Relaxed structures: LaRhPF

Films of LaRhPF with (100) faces were cut to different thicknesses. Each has the bulk's composition, and bare surfaces. Indices refer to the conventional cell of the ordered crystal (P4/nmm). The in-plane lattice was held at the bulk's, and all atoms relaxed.

LaRhPF (P4/nmm), relaxed in PBEsol:
{"group": "P4/nmm", "origin": 2, "cell": {"a": 3.891, "c": 8.676}, "sites": [["F", "2b", 0.25, 0.75, 0.5], ["La", "2c", 0.25, 0.25, 0.6894], ["P", "2c", 0.25, 0.25, 0.1557], ["Rh", "2a", 0.25, 0.75, 0]]}

The (100) surface of LaRhPF (P4/nmm), 3.9 Å film, relaxed in r2SCAN:
8
Lattice="3.924 0 0 0 8.7688 0 0 0 14.9453" pbc="T T F"
P 1.962 7.837 6.143
Rh 0 0.091 6.564
F 0 3.932 6.573
La 1.962 2.565 7.28
La 0 6.204 7.666
F 1.962 4.836 8.373
Rh 1.962 8.678 8.381
P 0 0.932 8.803

The (100) surface of LaRhPF (P4/nmm), 3.9 Å film, relaxed in PBEsol:
8
Lattice="3.8912 0 0 0 8.6759 0 0 0 14.9453" pbc="T T F"
P 1.946 7.737 6.152
Rh 0 0.106 6.564
F 0 3.898 6.562
La 1.946 2.545 7.263
La 0 6.131 7.682
F 1.946 4.778 8.383
Rh 1.946 8.57 8.382
P 0 0.939 8.793

The (100) surface of LaRhPF (P4/nmm), 5.8 Å film, relaxed in r2SCAN:
12
Lattice="3.924 0 0 0 8.7688 0 0 0 16.8907" pbc="T T F"
F 0 3.864 6.003
P 1.962 7.734 6.311
Rh 0 0.03 6.543
La 1.962 2.667 6.547
Rh 1.962 0.073 8.445
P 0 1.357 8.445
F 1.962 4.408 8.445
La 0 6.39 8.445
Rh 0 0.03 10.347
La 1.962 2.667 10.344
P 1.962 7.734 10.58
F 0 3.864 10.887

The (100) surface of LaRhPF (P4/nmm), 5.8 Å film, relaxed in PBEsol:
12
Lattice="3.8912 0 0 0 8.6759 0 0 0 16.8907" pbc="T T F"
F 0 3.719 5.806
P 1.946 7.613 6.377
La 1.946 2.673 6.55
Rh 0 0.055 6.552
Rh 1.946 0.138 8.445
P 0 1.399 8.445
F 1.946 4.361 8.445
La 0 6.368 8.445
Rh 0 0.055 10.339
La 1.946 2.673 10.341
P 1.946 7.613 10.513
F 0 3.719 11.084

The (100) surface of LaRhPF (P4/nmm), 7.8 Å film, relaxed in r2SCAN:
16
Lattice="3.924 0 0 0 8.7688 0 0 0 18.836" pbc="T T F"
P 1.962 8.245 6.134
F 0 4.2 6.176
Rh 0 0.388 6.613
La 1.962 2.791 6.728
La 0 6.379 7.766
F 1.962 4.886 7.966
Rh 1.962 0.174 8.475
P 0 1.518 8.667
P 1.962 7.251 10.169
Rh 0 8.595 10.361
F 0 3.883 10.87
La 1.962 2.389 11.07
La 0 5.978 12.108
Rh 1.962 8.381 12.223
P 0 0.524 12.702
F 1.962 4.569 12.66

The (100) surface of LaRhPF (P4/nmm), 7.8 Å film, relaxed in PBEsol:
16
Lattice="3.8912 0 0 0 8.6759 0 0 0 18.836" pbc="T T F"
F 0 4.145 6.202
P 1.946 8.103 6.178
Rh 0 0.383 6.63
La 1.946 2.766 6.762
La 0 6.303 7.817
F 1.946 4.807 8.022
Rh 1.946 0.168 8.482
P 0 1.518 8.681
P 1.946 7.158 10.155
Rh 0 8.508 10.354
F 0 3.869 10.814
La 1.946 2.373 11.019
La 0 5.91 12.075
Rh 1.946 8.293 12.206
F 1.946 4.531 12.634
P 0 0.573 12.658
